Relaxed structures: SrHfV2O8

In SrHfV2O8, every V atom was replaced by P, As or Nb. Each began in the structure of SrHfV2O8, and the atoms and the lattice relaxed within its symmetry.

SrHfV2O8 (P-3m1), relaxed in TM (VASP):
{"group": "P-3m1", "cell": {"a": 5.596, "c": 6.854}, "sites": [["Hf", "1b", 0, 0, 0.5], ["O", "2d", "1/3", "2/3", 0.9859], ["O", "6i", 0.1626, 0.3253, 0.3075], ["Sr", "1a", 0, 0, 0], ["V", "2d", "1/3", "2/3", 0.2274]]}

SrHfP2O8 (P-3m1), unstable to distortion according to a learned potential, relaxed in PBEsol (our DFT code):
{"group": "P-3m1", "cell": {"a": 5.232, "c": 7.026}, "sites": [["Hf", "1b", 0, 0, 0.5], ["O", "2d", "1/3", "2/3", 0.0194], ["O", "6i", 0.1737, 0.3473, 0.3142], ["P", "2d", "1/3", "2/3", 0.2339], ["Sr", "1a", 0, 0, 0]]}

SrHfP2O8 (P-3m1), unstable to distortion according to a learned potential, relaxed in r2SCAN+D3(BJ) (our DFT code):
{"group": "P-3m1", "cell": {"a": 5.217, "c": 7.006}, "sites": [["Hf", "1b", 0, 0, 0.5], ["O", "2d", "1/3", "2/3", 0.0195], ["O", "6i", 0.1743, 0.3485, 0.3138], ["P", "2d", "1/3", "2/3", 0.2335], ["Sr", "1a", 0, 0, 0]]}

SrHfP2O8 (P-3m1), unstable to distortion according to a learned potential, relaxed in TM (VASP):
{"group": "P-3m1", "cell": {"a": 5.225, "c": 6.983}, "sites": [["Hf", "1b", 0, 0, 0.5], ["O", "2d", "1/3", "2/3", 0.0153], ["O", "6i", 0.1738, 0.3476, 0.3133], ["P", "2d", "1/3", "2/3", 0.2316], ["Sr", "1a", 0, 0, 0]]}

SrHfAs2O8 (P-3m1), unstable to distortion according to a learned potential, relaxed in PBEsol (our DFT code):
{"group": "P-3m1", "cell": {"a": 5.462, "c": 6.996}, "sites": [["As", "2d", "1/3", "2/3", 0.2249], ["Hf", "1b", 0, 0, 0.5], ["O", "2d", "1/3", "2/3", 0.9884], ["O", "6i", 0.1654, 0.3309, 0.3117], ["Sr", "1a", 0, 0, 0]]}

SrHfAs2O8 (P-3m1), unstable to distortion according to a learned potential, relaxed in r2SCAN+D3(BJ) (our DFT code):
{"group": "P-3m1", "cell": {"a": 5.442, "c": 6.986}, "sites": [["As", "2d", "1/3", "2/3", 0.2249], ["Hf", "1b", 0, 0, 0.5], ["O", "2d", "1/3", "2/3", 0.9891], ["O", "6i", 0.1663, 0.3326, 0.3117], ["Sr", "1a", 0, 0, 0]]}

SrHfAs2O8 (P-3m1), unstable to distortion according to a learned potential, relaxed in TM (VASP):
{"group": "P-3m1", "cell": {"a": 5.467, "c": 6.98}, "sites": [["As", "2d", "1/3", "2/3", 0.2225], ["Hf", "1b", 0, 0, 0.5], ["O", "2d", "1/3", "2/3", 0.9826], ["O", "6i", 0.1651, 0.3301, 0.3112], ["Sr", "1a", 0, 0, 0]]}

SrHfNb2O8 (P-3m1), unstable to distortion according to a learned potential, relaxed in PBEsol (our DFT code):
{"group": "P-3m1", "cell": {"a": 5.867, "c": 6.758}, "sites": [["Hf", "1b", 0, 0, 0.5], ["Nb", "2d", "1/3", "2/3", 0.2269], ["O", "2d", "1/3", "2/3", 0.9657], ["O", "6i", 0.1566, 0.3133, 0.306], ["Sr", "1a", 0, 0, 0]]}

SrHfNb2O8 (P-3m1), unstable to distortion according to a learned potential, relaxed in r2SCAN+D3(BJ) (our DFT code):
{"group": "P-3m1", "cell": {"a": 5.866, "c": 6.767}, "sites": [["Hf", "1b", 0, 0, 0.5], ["Nb", "2d", "1/3", "2/3", 0.2266], ["O", "2d", "1/3", "2/3", 0.9655], ["O", "6i", 0.1569, 0.3137, 0.3065], ["Sr", "1a", 0, 0, 0]]}

SrHfNb2O8 (P-3m1), unstable to distortion according to a learned potential, relaxed in TM (VASP):
{"group": "P-3m1", "cell": {"a": 5.861, "c": 6.778}, "sites": [["Hf", "1b", 0, 0, 0.5], ["Nb", "2d", "1/3", "2/3", 0.2252], ["O", "2d", "1/3", "2/3", 0.9627], ["O", "6i", 0.1566, 0.3133, 0.3067], ["Sr", "1a", 0, 0, 0]]}

SrHfNb2O8 (P-3m1), held on the lattice of SrHfV2O8, relaxed in r2SCAN (our DFT code):
{"group": "P-3m1", "cell": {"a": 5.598, "c": 6.88}, "sites": [["Hf", "1b", 0, 0, 0.5], ["Nb", "2d", "1/3", "2/3", 0.2108], ["O", "2d", "1/3", "2/3", 0.9506], ["O", "6i", 0.1558, 0.3116, 0.3028], ["Sr", "1a", 0, 0, 0]]}

SrHfNb2O8 (P-3m1), held on the lattice of SrHfV2O8, relaxed in PBEsol (our DFT code):
{"group": "P-3m1", "cell": {"a": 5.592, "c": 6.831}, "sites": [["Hf", "1b", 0, 0, 0.5], ["Nb", "2d", "1/3", "2/3", 0.2089], ["O", "2d", "1/3", "2/3", 0.947], ["O", "6i", 0.1556, 0.3111, 0.3014], ["Sr", "1a", 0, 0, 0]]}

SrHfNb2O8 (P-3m1), held on the lattice of SrHfV2O8, relaxed in r2SCAN+D3(BJ) (our DFT code):
{"group": "P-3m1", "cell": {"a": 5.583, "c": 6.844}, "sites": [["Hf", "1b", 0, 0, 0.5], ["Nb", "2d", "1/3", "2/3", 0.2089], ["O", "2d", "1/3", "2/3", 0.9472], ["O", "6i", 0.1558, 0.3116, 0.3021], ["Sr", "1a", 0, 0, 0]]}

SrHfNb2O8 (P-3m1), held on the lattice of SrHfV2O8, relaxed in TM (VASP):
{"group": "P-3m1", "cell": {"a": 5.595, "c": 6.853}, "sites": [["Hf", "1b", 0, 0, 0.5], ["Nb", "2d", "1/3", "2/3", 0.2082], ["O", "2d", "1/3", "2/3", 0.9451], ["O", "6i", 0.1557, 0.3115, 0.3026], ["Sr", "1a", 0, 0, 0]]}
